Relaxed structures: HfSn3O8

The amount of N in HfSn3O8 was varied, by putting it in place of one O atom (site 3 of 4) in cells of 24 and 12 atoms. In each cell the atoms and the lattice relaxed.

HfSn3O8 (P2/m), relaxed in r2SCAN (VASP):
{"group": "P2/m", "cell": {"a": 4.781, "b": 3.197, "c": 9.559, "beta": 90.21}, "sites": [["Hf", "1c", 0, 0, 0.5], ["O", "2m", 0.3054, 0, 0.8488], ["O", "2m", 0.3063, 0, 0.3458], ["O", "2n", 0.193, 0.5, 0.0975], ["O", "2n", 0.1955, 0.5, 0.5973], ["Sn", "1a", 0, 0, 0], ["Sn", "2n", 0.4986, 0.5, 0.7515]]}

N substituting for O (site 3 of 4) in HfSn3O8 (P2/m), 6.25% N, spin-polarized, relaxed in PBE (Quantum ESPRESSO):
24
Lattice="-4.8556 -3.2384 -0.0165 4.8556 -3.2384 0.0165 0.033 -3.2384 9.7089" pbc="T T T"
Sn -4.837 -3.238 -0.014
O -0.942 -4.87 0.926
O -0.942 -1.607 0.926
O -3.357 -3.238 1.472
N 1.464 -3.238 1.471
Sn 2.443 -4.869 2.441
Sn -2.413 -4.847 2.424
O -1.451 -6.477 3.375
O -1.457 -3.238 3.358
O -3.893 -4.864 3.923
O 0.962 -4.851 3.939
Hf 0.016 -6.477 4.855
Hf 0.028 -3.238 4.882
O -0.918 -4.857 5.801
O 3.938 -4.858 5.818
O 1.516 -6.477 6.349
O 1.522 -3.238 6.349
Sn -2.398 -4.851 7.279
Sn 2.458 -4.864 7.296
O -1.477 -6.477 8.219
O 3.384 -6.477 8.258
O 0.948 -8.103 8.738
O 0.948 -4.851 8.738
Sn -0.004 -6.477 9.667

N substituting for O (site 3 of 4) in HfSn3O8 (P2/m), 12.5% N, spin-polarized, relaxed in PBE (Quantum ESPRESSO):
12
Lattice="0 3.2484 0 -4.8682 0 -0.024 0.048 0 9.7449" pbc="T T T"
O -0.959 1.624 0.91
N -3.389 0 1.465
Sn -2.401 1.624 2.447
O -1.425 0 3.388
O -3.89 1.624 3.951
Hf -4.832 0 4.877
O -0.902 1.624 5.834
O -3.323 0 6.344
Sn -2.396 1.624 7.298
O -1.484 0 8.263
O -3.925 1.624 8.717
Sn 0.029 0 9.704

N substituting for O (site 3 of 4) in HfSn3O8 (P2/m), 12.5% N, spin-polarized, relaxed in r2SCAN (VASP):
12
Lattice="0 3.2135 0 -4.8112 0 -0.0279 0.0558 0 9.6394" pbc="T T T"
O -0.96 1.607 0.893
N -3.355 0 1.445
Sn -2.363 1.607 2.419
O -1.395 0 3.343
O -3.827 1.607 3.904
Hf -4.767 0 4.823
O -0.893 1.607 5.774
O -3.281 0 6.278
Sn -2.364 1.607 7.222
O -1.458 0 8.174
O -3.873 1.607 8.616
Sn 0.032 0 9.597
